Relaxed structures: VNi5

In VNi5, a fraction x of the Ni atoms was replaced by Co. Every composition used one cell of 6 atoms with 5 of these sites, and the atoms and the lattice relaxed.

VNi5 (C2/m), relaxed in PBEsol (VASP):
{"group": "C2/m", "cell": {"a": 7.86, "b": 3.451, "c": 4.962, "beta": 108.88}, "sites": [["Ni", "2c", 0, 0, 0.5], ["Ni", "4i", 0.1644, 0.5, 0.3302], ["Ni", "4i", 0.1648, 0.5, 0.8303], ["V", "2a", 0, 0, 0]]}

VCo2Ni3 (Cm), spin-polarized, relaxed in PBEsol (VASP) (doubtful):
{"group": "Cm", "cell": {"a": 7.851, "b": 3.451, "c": 4.944, "beta": 108.76}, "sites": [["Co", "2a", 0.3354, 0, 0.1707], ["Co", "2a", 0.3364, 0, 0.6696], ["Ni", "2a", 0, 0, 0.4998], ["Ni", "2a", 0.166, 0.5, 0.8302], ["Ni", "2a", 0.1668, 0.5, 0.332], ["V", "2a", 0.4953, 0.5, 0.9978]]}

VCo3Ni2 (C2/m), spin-polarized, relaxed in PBEsol (VASP) (doubtful):
{"group": "C2/m", "cell": {"a": 7.79, "b": 3.47, "c": 4.924, "beta": 108.38}, "sites": [["Co", "2c", 0, 0, 0.5], ["Co", "4i", 0.1651, 0.5, 0.8294], ["Ni", "4i", 0.1675, 0.5, 0.3346], ["V", "2a", 0, 0, 0]]}

VCo4Ni (C2/m), spin-polarized, relaxed in PBEsol (VASP) (doubtful):
{"group": "C2/m", "cell": {"a": 7.79, "b": 3.454, "c": 4.949, "beta": 108.27}, "sites": [["Co", "4i", 0.1656, 0.5, 0.8278], ["Co", "4i", 0.1685, 0.5, 0.3362], ["Ni", "2c", 0, 0, 0.5], ["V", "2a", 0, 0, 0]]}

VCo5 (C2/m), spin-polarized, relaxed in PBEsol (VASP) (doubtful):
{"group": "C2/m", "cell": {"a": 7.776, "b": 3.463, "c": 4.919, "beta": 108.17}, "sites": [["Co", "2c", 0, 0, 0.5], ["Co", "4i", 0.1648, 0.5, 0.8273], ["Co", "4i", 0.1704, 0.5, 0.3388], ["V", "2a", 0, 0, 0]]}
